InSn3C3N (Pm)

This crystal was built from GaSi3C3N (Pm) by replacing Si by Sn, then replacing Ga by In.

We optimised the atoms and lattice with plane-wave HSE06 in our DFT code, keeping the symmetry. For comparison we relaxed it with r2SCAN (our DFT code) and the machine-learned potential SevenNet-0.

Computing times, on virtual CPUs of a shared AMD EPYC server
Method | k-points | One run
HSE06 (our DFT code) | 5×7×4 | 82 s on 2 CPUs
r2SCAN (our DFT code) | 5×7×4 | 57 s on 1 CPU
LAK (VASP) | 5×7×4 | not given
TASK (VASP) | 5×7×4 | not given
B1WC (VASP) | 3×4×3 | not given
SevenNet-0 | n/a | under 1 s on 1 CPU
One run is the wall time to compute the 8-atom cell from scratch, at fixed geometry with those k-points, plus any analysis of its bands, orbitals and charges, which differs between methods.

The formation energy's elemental references include diamond-cubic C. The hardness isn't simulated, but is estimated as 0.151 times the shear modulus, by Teter's empirical rule. In tests on known covalent crystals, that was typically within 20% of the measured hardness, and at times 50% off. It leaves out the hardening of real samples by alloying, dopants and other defects.

The crystal is monoclinic (Pm). Its primitive cell in fractional coordinates:
a, b, c = 5.783, 3.551, 6.143 Å; α, β, γ = 90°, 90.1°, 90°
C 0.6175 0 0.994
C 0.1338 0 0.3385
C 0.632 0.5 0.4983
N 0.134 0.5 0.8209
Sn 0.5074 0 0.3304
Sn 0.5036 0.5 0.8287
Sn 0.008 0.5 0.496
In 0.0035 0 0.9983

Property | Method and value
Band gap (eV) | HSE06 gives 1.36, r2SCAN gives 0.73
Formation energy (eV/atom) | HSE06 gives 0.608, r2SCAN gives 0.509, SevenNet-0 gives 0.602
Volume per atom (Å³) | HSE06 gives 15.77, r2SCAN gives 15.94, SevenNet-0 gives 16.29
Bulk modulus (GPa) | SevenNet-0 gives 144
Vickers hardness estimate (GPa) | SevenNet-0 gives 9.5
Harmonic-mean electron mass (m_e) | r2SCAN gives 0.082

In HSE06 the gap is direct. PBEsol in our DFT code disagrees on the Vickers hardness estimate, giving 12.1 GPa.

At 0 K, HSE06 finds no imaginary vibration at the zone centre. In HSE06 it is unstable against its elements.